Relaxed structures: TbP

In TbP, every P atom was replaced by As or Te. Each began in the structure of TbP, and the atoms and the lattice relaxed within its symmetry.

TbP (I4/mmm), spin-polarized, relaxed in PBE (VASP):
{"group": "I4/mmm", "cell": {"a": 4.029, "c": 5.693}, "sites": [["P", "2b", 0, 0, 0.5], ["Tb", "2a", 0, 0, 0]]}

TbAs (I4/mmm), spin-polarized, relaxed in PBE (VASP):
{"group": "I4/mmm", "cell": {"a": 4.153, "c": 5.866}, "sites": [["As", "2b", 0, 0, 0.5], ["Tb", "2a", 0, 0, 0]]}

TbTe (I4/mmm), spin-polarized, not the ground state, unstable to distortion according to a learned potential, relaxed in PBE (VASP):
{"group": "I4/mmm", "cell": {"a": 4.437, "c": 6.285}, "sites": [["Tb", "2a", 0, 0, 0], ["Te", "2b", 0, 0, 0.5]]}

TbAs (I4/mmm), held on the lattice of TbP, spin-polarized, relaxed in PBE (VASP):
{"group": "I4/mmm", "cell": {"a": 4.03, "c": 5.69}, "sites": [["As", "2b", 0, 0, 0.5], ["Tb", "2a", 0, 0, 0]]}
